Relaxed structures: PrMn2SiGe

In PrMn2SiGe, every Mn atom was replaced by Fe or Ni. Each began in the structure of PrMn2SiGe, and the atoms and the lattice relaxed within its symmetry.

PrMn2SiGe (Cmcm), spin-polarized, relaxed in PBEsol (doubtful: the run may have ended in a false, metastable or unconverged electronic or spin state):
{"group": "Cmcm", "cell": {"a": 5.547, "b": 10.388, "c": 5.543}, "sites": [["Ge", "4c", 0, 0.3686, 0.25], ["Mn", "8e", 0.2466, 0, 0], ["Pr", "4c", 0, 0.2495, 0.75], ["Si", "4c", 0, 0.124, 0.25]]}

PrFe2SiGe (Cmcm), spin-polarized, relaxed in PBEsol:
{"group": "Cmcm", "cell": {"a": 5.651, "b": 9.578, "c": 5.647}, "sites": [["Fe", "8e", 0.2467, 0.5, 0], ["Ge", "4c", 0, 0.1212, 0.25], ["Pr", "4c", 0, 0.2511, 0.75], ["Si", "4c", 0, 0.391, 0.25]]}

PrNi2SiGe (Cmcm), spin-polarized, not the ground state, relaxed in HSE06:
{"group": "Cmcm", "cell": {"a": 5.823, "b": 9.547, "c": 5.811}, "sites": [["Ge", "4c", 0, 0.1193, 0.25], ["Ni", "8e", 0.2387, 0.5, 0], ["Pr", "4c", 0, 0.2499, 0.75], ["Si", "4c", 0, 0.3868, 0.25]]}
